Relaxed structures: CoSi

In CoSi, every Co atom was replaced by Fe or Ni. Each began in the structure of CoSi, and the atoms and the lattice relaxed within its symmetry.

FeSi (P213), relaxed in PBE (our DFT code):
{"group": "P2_13", "cell": {"a": 4.448}, "sites": [["Fe", "4a", 0.1139, 0.8861, 0.3861], ["Si", "4a", 0.0908, 0.4092, 0.5908]]}

FeSi (P213), relaxed in WC (Quantum ESPRESSO):
{"group": "P2_13", "cell": {"a": 4.412}, "sites": [["Fe", "4a", 0.1132, 0.8868, 0.3868], ["Si", "4a", 0.091, 0.409, 0.591]]}

NiSi (P213), relaxed in WC (Quantum ESPRESSO):
{"group": "P2_13", "cell": {"a": 4.477}, "sites": [["Ni", "4a", 0.1008, 0.8992, 0.3992], ["Si", "4a", 0.0964, 0.4036, 0.5964]]}
